Tetragonal VFeSe2 from first principles

VFeSe2 was built from VCoSe2 (P-4m2) by replacing Co by Fe.

How was it computed?
We optimised the atoms and lattice with plane-wave rVV10 in our DFT code, keeping the symmetry. We then ran LDA (Quantum ESPRESSO) on the result. For comparison we relaxed it with r2SCAN+D3(BJ) (our DFT code) and the hybrid HSE06+D3(BJ) (our DFT code).

Computing times, on virtual CPUs of a shared AMD EPYC server
Method | k-points | One run
rVV10 (our DFT code) | 10×10×3 | 74 s on 1 CPU
LDA (Quantum ESPRESSO) | 10×10×3 | not given
r2SCAN+D3(BJ) (our DFT code) | 10×10×3 | 62 s on 1 CPU
HSE06+D3(BJ) (our DFT code) | 8×8×3 | 53 s on 8 CPUs
HSE06+D3(BJ) (VASP) | 10×10×4 | not given
PBEsol+DMFT (w2dynamics) | 12×12×8 | not given
One run is the wall time to compute the 8-atom cell from scratch, at fixed geometry with those k-points, plus any analysis of its bands, orbitals and charges, which differs between methods. HSE06+D3(BJ) (VASP) takes its exact exchange from every second k-point along each axis. DMFT's k-points and times are for primitive cells, which can have fewer atoms, and one run covers its bands and all the iterations of its loop.

HSE06+D3(BJ) (our DFT code): In tests on layered crystals, this functional made a layer's own lattice about 1% too small, and put the layers about 3% too close. HSE06+D3(BJ) tends to make a metal's bands too wide and its moments too large, so a GGA is often nearer to measurement. The density of states is a broadened average over interpolated bands, and can be 20% or more from the value at the Fermi level itself. Bulk VFeSe2 was computed with one antiparallel order, which can lower its symmetry. At its relaxed geometry under rVV10, the parallel order ends within 15 meV per magnetic atom, so the true order is left open. The geometry comes from the rVV10 functional, which tends to make lattice constants too large, by up to about 3%.

Where are the atoms?
The crystal is tetragonal (P-4m2). Its 8-atom cell in extended XYZ format, in Å:
8
Lattice="0 0 -3.6944 -3.6944 0 0 0 11.9728 0" pbc="T T T"
V -1.847 0 -1.847
V -1.847 5.986 -1.847
Fe 0 0 0
Fe 0 5.986 0
Se -1.847 1.639 0
Se 0 4.347 -1.847
Se -1.847 7.625 0
Se 0 10.334 -1.847

What does the calculation predict?
Property | rVV10 | r2SCAN+D3(BJ) | HSE06+D3(BJ) | LDA
Formation energy (eV/atom) | −0.434 | −0.608 | −0.683 | n/a
Volume per atom (Å³) | 20.43 | 20.51 | 19.69 | n/a
Bulk modulus (GPa) | 36 | 31 | n/a | n/a
Density of states within 0.4 eV of E_F (states/eV per atom) | 0.48 | 0.33 | n/a | 0.71
Shear modulus (GPa) | 20 | 19 | n/a | n/a

It has no band gap in rVV10, and the states at the Fermi level are mainly Fe d and V d. BEEF-vdW in the program VASP disagrees on the volume per atom, giving 22.35 Å³. Dynamical mean-field theory (PBEsol+DMFT in w2dynamics; U = 6.6 eV and J = 0.82 eV on Fe d; U = 4.9 eV and J = 0.64 eV on V d; a static U of 3 eV on Se p) describes the paramagnet at 600 K. Such results depend on U and J, and some true Mott insulators stay metals. The paramagnet is a metal whose quasiparticles are damped, so its mass enhancement is rough. It has a mass enhancement of 3.7 and unscreened d moments of up to 1.7 μB.

What is known of its stability?
At 0 K, rVV10 finds no imaginary vibration at the zone centre.